Relaxed structures: FePtNi

Biaxial strain was applied to FePtNi in the (110) plane. Positive strain is tensile. The atoms and the rest of the lattice relaxed, so that the only stress is the imposed one.

FePtNi (I4mm), spin-polarized, relaxed in r2SCAN (our DFT code):
{"group": "I4mm", "cell": {"a": 2.689, "c": 10.606}, "sites": [["Fe", "2a", 0, 0, 0.999], ["Ni", "2a", 0, 0, 0.6504], ["Pt", "2a", 0, 0, 0.325]]}

FePtNi (I4mm), spin-polarized, relaxed in LDA (VASP):
{"group": "I4mm", "cell": {"a": 2.626, "c": 10.506}, "sites": [["Fe", "2a", 0, 0, 0.9995], ["Ni", "2a", 0, 0, 0.6493], ["Pt", "2a", 0, 0, 0.3256]]}

FePtNi (I4mm), spin-polarized, relaxed in MS1 (VASP):
{"group": "I4mm", "cell": {"a": 2.647, "c": 10.721}, "sites": [["Fe", "2a", 0, 0, 0.9977], ["Ni", "2a", 0, 0, 0.6527], ["Pt", "2a", 0, 0, 0.324]]}

FePtNi (I4mm), +0.8% biaxial strain in the (110) plane, spin-polarized, relaxed in r2SCAN (our DFT code):
{"group": "Fmm2", "cell": {"a": 3.765, "b": 3.833, "c": 10.699}, "sites": [["Fe", "4a", 0, 0, 0.0012], ["Ni", "4a", 0, 0, 0.3493], ["Pt", "4a", 0, 0, 0.6751]]}

FePtNi (I4mm), +0.8% biaxial strain in the (110) plane, spin-polarized, relaxed in PBEsol (our DFT code):
{"group": "Fmm2", "cell": {"a": 3.71, "b": 3.775, "c": 10.712}, "sites": [["Fe", "4a", 0, 0, 0.0013], ["Ni", "4a", 0, 0, 0.3497], ["Pt", "4a", 0, 0, 0.6746]]}

FePtNi (I4mm), +0.8% biaxial strain in the (110) plane, spin-polarized, relaxed in LDA (VASP):
{"group": "Fmm2", "cell": {"a": 3.678, "b": 3.743, "c": 10.59}, "sites": [["Fe", "4a", 0, 0, 0.0006], ["Ni", "4a", 0, 0, 0.3506], ["Pt", "4a", 0, 0, 0.6743]]}

FePtNi (I4mm), +0.8% biaxial strain in the (110) plane, spin-polarized, relaxed in MS1 (VASP):
{"group": "Fmm2", "cell": {"a": 3.708, "b": 3.774, "c": 10.807}, "sites": [["Fe", "4a", 0, 0, 0.0024], ["Ni", "4a", 0, 0, 0.3472], ["Pt", "4a", 0, 0, 0.676]]}

FePtNi (I4mm), +1.6% biaxial strain in the (110) plane, spin-polarized, relaxed in r2SCAN (our DFT code):
{"group": "Fmm2", "cell": {"a": 3.726, "b": 3.863, "c": 10.784}, "sites": [["Fe", "4a", 0, 0, 0.0013], ["Ni", "4a", 0, 0, 0.3491], ["Pt", "4a", 0, 0, 0.6751]]}

FePtNi (I4mm), +1.6% biaxial strain in the (110) plane, spin-polarized, relaxed in PBEsol (our DFT code):
{"group": "Fmm2", "cell": {"a": 3.674, "b": 3.805, "c": 10.797}, "sites": [["Fe", "4a", 0, 0, 0.0014], ["Ni", "4a", 0, 0, 0.3496], ["Pt", "4a", 0, 0, 0.6746]]}

FePtNi (I4mm), +1.6% biaxial strain in the (110) plane, spin-polarized, relaxed in LDA (VASP):
{"group": "Fmm2", "cell": {"a": 3.643, "b": 3.773, "c": 10.674}, "sites": [["Fe", "4a", 0, 0, 0.0008], ["Ni", "4a", 0, 0, 0.3505], ["Pt", "4a", 0, 0, 0.6743]]}

FePtNi (I4mm), +1.6% biaxial strain in the (110) plane, spin-polarized, relaxed in MS1 (VASP):
{"group": "Fmm2", "cell": {"a": 3.672, "b": 3.804, "c": 10.893}, "sites": [["Fe", "4a", 0, 0, 0.0025], ["Ni", "4a", 0, 0, 0.347], ["Pt", "4a", 0, 0, 0.6761]]}

FePtNi (I4mm), +2.4% biaxial strain in the (110) plane, spin-polarized, relaxed in r2SCAN (our DFT code):
{"group": "Fmm2", "cell": {"a": 3.687, "b": 3.894, "c": 10.869}, "sites": [["Fe", "4a", 0, 0, 0.0015], ["Ni", "4a", 0, 0, 0.3489], ["Pt", "4a", 0, 0, 0.6752]]}

FePtNi (I4mm), +2.4% biaxial strain in the (110) plane, spin-polarized, relaxed in PBEsol (our DFT code):
{"group": "Fmm2", "cell": {"a": 3.639, "b": 3.835, "c": 10.882}, "sites": [["Fe", "4a", 0, 0, 0.0016], ["Ni", "4a", 0, 0, 0.3495], ["Pt", "4a", 0, 0, 0.6746]]}

FePtNi (I4mm), +2.4% biaxial strain in the (110) plane, spin-polarized, relaxed in LDA (VASP):
{"group": "Fmm2", "cell": {"a": 3.607, "b": 3.803, "c": 10.758}, "sites": [["Fe", "4a", 0, 0, 0.0009], ["Ni", "4a", 0, 0, 0.3504], ["Pt", "4a", 0, 0, 0.6743]]}

FePtNi (I4mm), +2.4% biaxial strain in the (110) plane, spin-polarized, relaxed in MS1 (VASP):
{"group": "Fmm2", "cell": {"a": 3.634, "b": 3.834, "c": 10.978}, "sites": [["Fe", "4a", 0, 0, 0.0026], ["Ni", "4a", 0, 0, 0.3468], ["Pt", "4a", 0, 0, 0.6761]]}

FePtNi (I4mm), +2.4% biaxial strain in the (110) plane, spin-polarized, relaxed in HSE06 (our DFT code) (doubtful: it relaxed to a cell whose proportions differ from the given one's by over 8%):
{"group": "Fmm2", "cell": {"a": 3.886, "b": 4.074, "c": 10.181}, "sites": [["Fe", "4a", 0, 0, 0.0012], ["Ni", "4a", 0, 0, 0.3519], ["Pt", "4a", 0, 0, 0.6725]]}

FePtNi (I4mm), +2.4% biaxial strain in the (110) plane, other dimensions held, spin-polarized, relaxed in r2SCAN (our DFT code):
{"group": "Fmm2", "cell": {"a": 3.803, "b": 3.894, "c": 10.869}, "sites": [["Fe", "4a", 0, 0, 0.0017], ["Ni", "4a", 0, 0, 0.3491], ["Pt", "4a", 0, 0, 0.6748]]}

FePtNi (I4mm), +2.4% biaxial strain in the (110) plane, other dimensions held, spin-polarized, relaxed in PBEsol (our DFT code):
{"group": "Fmm2", "cell": {"a": 3.745, "b": 3.835, "c": 10.882}, "sites": [["Fe", "4a", 0, 0, 0.0018], ["Ni", "4a", 0, 0, 0.3494], ["Pt", "4a", 0, 0, 0.6744]]}

FePtNi (I4mm), +2.4% biaxial strain in the (110) plane, other dimensions held, spin-polarized, relaxed in LDA (VASP):
{"group": "Fmm2", "cell": {"a": 3.714, "b": 3.803, "c": 10.758}, "sites": [["Fe", "4a", 0, 0, 0.0011], ["Ni", "4a", 0, 0, 0.3503], ["Pt", "4a", 0, 0, 0.6741]]}

FePtNi (I4mm), +2.4% biaxial strain in the (110) plane, other dimensions held, spin-polarized, relaxed in MS1 (VASP):
{"group": "Fmm2", "cell": {"a": 3.744, "b": 3.834, "c": 10.978}, "sites": [["Fe", "4a", 0, 0, 0.0032], ["Ni", "4a", 0, 0, 0.3461], ["Pt", "4a", 0, 0, 0.6763]]}
